Relaxed structures: Zr3Sn

A uniaxial stress strained Zr3Sn along [111]. Positive strain is tensile. The atoms and the rest of the lattice relaxed, so that the only stress is the imposed one.

Zr3Sn (Fm-3m), +1.5% uniaxial strain along [111], relaxed in PBEsol:
{"group": "R-3m", "cell": {"a": 4.923, "c": 12.29}, "sites": [["Sn", "3b", 0, 0, 0.5], ["Zr", "3a", 0, 0, 0], ["Zr", "6c", 0, 0, 0.2512]]}

Zr3Sn (Fm-3m), +3% uniaxial strain along [111], relaxed in PBEsol:
{"group": "R-3m", "cell": {"a": 4.903, "c": 12.472}, "sites": [["Sn", "3b", 0, 0, 0.5], ["Zr", "3a", 0, 0, 0], ["Zr", "6c", 0, 0, 0.2522]]}

Zr3Sn (Fm-3m), +4.5% uniaxial strain along [111], relaxed in PBEsol:
{"group": "R-3m", "cell": {"a": 4.884, "c": 12.654}, "sites": [["Sn", "3b", 0, 0, 0.5], ["Zr", "3a", 0, 0, 0], ["Zr", "6c", 0, 0, 0.253]]}

Zr3Sn (Fm-3m), +4.5% uniaxial strain along [111], other dimensions held, relaxed in PBEsol:
{"group": "R-3m", "cell": {"a": 4.943, "c": 12.654}, "sites": [["Sn", "3b", 0, 0, 0.5], ["Zr", "3a", 0, 0, 0], ["Zr", "6c", 0, 0, 0.2526]]}
